Relaxed structures: Ti

One point defect at a time was put into pure Ti: Ti vacancy; Ti interstitial. The perfect cell has 27 atoms. Its lattice was held, and the atoms relaxed.

Ti (Fm-3m), relaxed in r2SCAN (VASP):
{"group": "Fm-3m", "cell": {"a": 4.111}, "sites": [["Ti", "4a", 0, 0, 0]]}

A neutral Ti vacancy in Ti (Fm-3m), 27-atom cell, relaxed in r2SCAN (VASP):
{"group": "Fm-3m", "cell": {"a": 12.334}, "sites": [["Ti", "24e", 0, 0, 0.3348], ["Ti", "32f", 0.1664, 0.1664, 0.3336], ["Ti", "48h", 0, 0.1702, 0.1702]]}

A neutral Ti interstitial in Ti (Fm-3m), 27-atom cell, relaxed in r2SCAN (VASP):
{"group": "Fm-3m", "cell": {"a": 12.334}, "sites": [["Ti", "4a", 0, 0, 0], ["Ti", "4b", 0, 0, 0.5], ["Ti", "24e", 0, 0, 0.3082], ["Ti", "32f", 0.1611, 0.1611, 0.3389], ["Ti", "48h", 0, 0.1662, 0.1662]]}

A neutral Ti interstitial in Ti (Fm-3m), 27-atom cell, relaxed in PBEsol (VASP):
{"group": "Fm-3m", "cell": {"a": 12.146}, "sites": [["Ti", "4a", 0, 0, 0], ["Ti", "4b", 0, 0, 0.5], ["Ti", "24e", 0, 0, 0.3083], ["Ti", "32f", 0.1627, 0.1627, 0.3373], ["Ti", "48h", 0, 0.1661, 0.1661]]}
